Relaxed structures: K2LiVS4

Biaxial strain was applied to K2LiVS4 in the (001) plane. Positive strain is tensile. The atoms and the rest of the lattice relaxed, so that the only stress is the imposed one.

K2LiVS4 (Fddd), relaxed in PBEsol (GPAW):
{"group": "Fddd", "origin": 2, "cell": {"a": 5.763, "b": 12.59, "c": 21.952}, "sites": [["K", "16g", 0.125, 0.125, 0.3047], ["Li", "8b", 0.125, 0.125, 0.625], ["S", "32h", 0.0907, 0.2757, 0.4309], ["V", "8a", 0.125, 0.125, 0.125]]}

K2LiVS4 (Fddd), relaxed in LDA (SIESTA):
{"group": "Fddd", "origin": 2, "cell": {"a": 5.675, "b": 12.158, "c": 21.453}, "sites": [["K", "16g", 0.125, 0.125, 0.3054], ["Li", "8b", 0.125, 0.125, 0.625], ["S", "32h", 0.0933, 0.2729, 0.4322], ["V", "8a", 0.125, 0.125, 0.125]]}

K2LiVS4 (Fddd), -2% biaxial strain in the (001) plane, relaxed in PBEsol (GPAW):
{"group": "Fddd", "origin": 2, "cell": {"a": 5.648, "b": 12.339, "c": 22.246}, "sites": [["K", "16g", 0.125, 0.125, 0.3035], ["Li", "8b", 0.125, 0.125, 0.625], ["S", "32h", 0.0936, 0.2741, 0.4306], ["V", "8a", 0.125, 0.125, 0.125]]}

K2LiVS4 (Fddd), -2% biaxial strain in the (001) plane, relaxed in LDA (SIESTA):
{"group": "Fddd", "origin": 2, "cell": {"a": 5.562, "b": 11.916, "c": 21.732}, "sites": [["K", "16g", 0.125, 0.125, 0.3042], ["Li", "8b", 0.125, 0.125, 0.625], ["S", "32h", 0.0966, 0.2714, 0.4319], ["V", "8a", 0.125, 0.125, 0.125]]}

K2LiVS4 (Fddd), -1% biaxial strain in the (001) plane, relaxed in PBEsol (GPAW):
{"group": "Fddd", "origin": 2, "cell": {"a": 5.706, "b": 12.465, "c": 22.104}, "sites": [["K", "16g", 0.125, 0.125, 0.3041], ["Li", "8b", 0.125, 0.125, 0.625], ["S", "32h", 0.0921, 0.2749, 0.4307], ["V", "8a", 0.125, 0.125, 0.125]]}

K2LiVS4 (Fddd), -1% biaxial strain in the (001) plane, relaxed in LDA (SIESTA):
{"group": "Fddd", "origin": 2, "cell": {"a": 5.618, "b": 12.037, "c": 21.591}, "sites": [["K", "16g", 0.125, 0.125, 0.3048], ["Li", "8b", 0.125, 0.125, 0.625], ["S", "32h", 0.095, 0.2721, 0.4321], ["V", "8a", 0.125, 0.125, 0.125]]}

K2LiVS4 (Fddd), +1% biaxial strain in the (001) plane, relaxed in PBEsol (GPAW):
{"group": "Fddd", "origin": 2, "cell": {"a": 5.821, "b": 12.716, "c": 21.808}, "sites": [["K", "16g", 0.125, 0.125, 0.3053], ["Li", "8b", 0.125, 0.125, 0.625], ["S", "32h", 0.0893, 0.2766, 0.4311], ["V", "8a", 0.125, 0.125, 0.125]]}

K2LiVS4 (Fddd), +1% biaxial strain in the (001) plane, relaxed in LDA (SIESTA):
{"group": "Fddd", "origin": 2, "cell": {"a": 5.732, "b": 12.28, "c": 21.314}, "sites": [["K", "16g", 0.125, 0.125, 0.306], ["Li", "8b", 0.125, 0.125, 0.625], ["S", "32h", 0.0918, 0.2736, 0.4324], ["V", "8a", 0.125, 0.125, 0.125]]}

K2LiVS4 (Fddd), +2% biaxial strain in the (001) plane, relaxed in PBEsol (GPAW):
{"group": "Fddd", "origin": 2, "cell": {"a": 5.879, "b": 12.842, "c": 21.668}, "sites": [["K", "16g", 0.125, 0.125, 0.3058], ["Li", "8b", 0.125, 0.125, 0.625], ["S", "32h", 0.088, 0.2774, 0.4312], ["V", "8a", 0.125, 0.125, 0.125]]}

K2LiVS4 (Fddd), +2% biaxial strain in the (001) plane, relaxed in LDA (SIESTA):
{"group": "Fddd", "origin": 2, "cell": {"a": 5.789, "b": 12.402, "c": 21.183}, "sites": [["K", "16g", 0.125, 0.125, 0.3066], ["Li", "8b", 0.125, 0.125, 0.625], ["S", "32h", 0.0902, 0.2744, 0.4325], ["V", "8a", 0.125, 0.125, 0.125]]}

K2LiVS4 (Fddd), +2% biaxial strain in the (001) plane, other dimensions held, relaxed in PBEsol (GPAW):
{"group": "Fddd", "origin": 2, "cell": {"a": 5.879, "b": 12.842, "c": 21.951}, "sites": [["K", "16g", 0.125, 0.125, 0.3051], ["Li", "8b", 0.125, 0.125, 0.625], ["S", "32h", 0.0879, 0.2775, 0.4306], ["V", "8a", 0.125, 0.125, 0.125]]}

K2LiVS4 (Fddd), +2% biaxial strain in the (001) plane, other dimensions held, relaxed in LDA (SIESTA):
{"group": "Fddd", "origin": 2, "cell": {"a": 5.789, "b": 12.402, "c": 21.448}, "sites": [["K", "16g", 0.125, 0.125, 0.3059], ["Li", "8b", 0.125, 0.125, 0.625], ["S", "32h", 0.0901, 0.2745, 0.4319], ["V", "8a", 0.125, 0.125, 0.125]]}
